Relaxed structures: InGaO3

One point defect at a time was put into InGaO3: Ga vacancy; In-on-Ga antisite; H interstitial. The perfect cell has 40 atoms. Its lattice was held, and the atoms relaxed.

InGaO3 (R-3), relaxed in PBE (VASP):
{"group": "R-3", "cell": {"a": 5.305, "c": 14.312}, "sites": [["Ga", "6c", 0, 0, 0.3509], ["In", "6c", 0, 0, 0.1381], ["O", "18f", 0.0231, 0.6434, 0.9216]]}

A neutral Ga vacancy in InGaO3 (R-3), 40-atom cell, spin-polarized, relaxed in PBE (VASP):
{"group": "R3", "cell": {"a": 10.61, "c": 14.312}, "sites": [["Ga", "3a", 0, 0, 0.6485], ["Ga", "9b", 0.001, 0.4966, 0.6475], ["Ga", "9b", 0.165, 0.8309, 0.684], ["In", "3a", 0, 0, 0.1594], ["In", "3a", 0, 0, 0.8615], ["In", "9b", 0.1653, 0.3361, 0.4708], ["In", "9b", 0.1667, 0.8301, 0.1993], ["O", "9b", 0.0082, 0.3213, 0.0752], ["O", "9b", 0.0108, 0.8258, 0.0805], ["O", "9b", 0.0121, 0.8577, 0.7439], ["O", "9b", 0.0266, 0.6778, 0.5891], ["O", "9b", 0.0267, 0.1772, 0.585], ["O", "9b", 0.1544, 0.698, 0.0802], ["O", "9b", 0.1579, 0.4778, 0.588], ["O", "9b", 0.1693, 0.0137, 0.2497]]}

A neutral In-on-Ga antisite in InGaO3 (R-3), 40-atom cell, relaxed in PBE (VASP):
{"group": "R3", "cell": {"a": 10.61, "c": 14.312}, "sites": [["Ga", "3a", 0, 0, 0.6487], ["Ga", "9b", 0.0005, 0.5001, 0.3514], ["Ga", "9b", 0.0054, 0.5035, 0.6491], ["In", "3a", 0, 0, 0.1372], ["In", "3a", 0, 0, 0.3552], ["In", "3a", 0, 0, 0.8614], ["In", "9b", 0.001, 0.5012, 0.8625], ["In", "9b", 0.1679, 0.3378, 0.473], ["O", "9b", 0.0097, 0.8232, 0.0777], ["O", "9b", 0.0103, 0.3554, 0.7437], ["O", "9b", 0.0133, 0.8584, 0.7451], ["O", "9b", 0.023, 0.1777, 0.5873], ["O", "9b", 0.0241, 0.6788, 0.5888], ["O", "9b", 0.157, 0.4779, 0.5882], ["O", "9b", 0.1634, 0.0171, 0.2508], ["O", "9b", 0.1651, 0.6911, 0.0816]]}

A neutral H interstitial in InGaO3 (R-3), 40-atom cell, relaxed in PBE (VASP):
41
Lattice="0 -6.1257 -4.7706 -5.305 -3.0629 4.7706 -5.305 3.0629 -4.7706" pbc="T T T"
In -5.299 -3.035 -7.55
O -3.749 -3.157 -5.866
O -6.015 -1.618 -5.889
O -6.2 -4.387 -5.824
Ga -2.696 -4.596 -5.012
Ga -5.336 0.012 -4.984
Ga -7.923 -4.655 -4.87
Ga -5.322 -3.057 -4.494
O -9.568 -4.408 -3.678
O -7.346 -6.04 -3.564
O -1.959 -6.016 -3.633
O -4.25 -4.481 -3.605
O -7.08 -3.29 -3.589
O -1.865 -3.217 -3.624
O -4.653 -1.412 -3.629
O -6.923 0.123 -3.632
O -4.448 1.323 -3.618
In -5.384 -6.1 -2.812
In -7.973 -1.526 -2.772
In -2.708 -1.438 -2.779
H -3.038 -6.785 -2.175
In -2.636 -4.447 -1.968
In -7.96 -4.569 -1.868
In -5.353 0.015 -1.947
O -3.47 -6.376 -1.38
O -6.189 -7.4 -1.07
O -5.955 -4.728 -1.081
O -8.873 -2.834 -1.089
O -3.581 -2.797 -1.091
O -6.397 -1.638 -1.086
O -1.092 -1.637 -1.125
O -8.659 -0.099 -1.082
O -3.38 -0.083 -1.103
Ga -5.318 -3.041 -0.203
Ga -2.658 -1.524 0.231
Ga -7.997 -1.543 0.263
Ga -5.447 -6.105 0.368
O -4.607 -4.499 1.115
O -6.886 -2.923 1.151
O -4.421 -1.718 1.175
In -5.31 -3.041 2.851
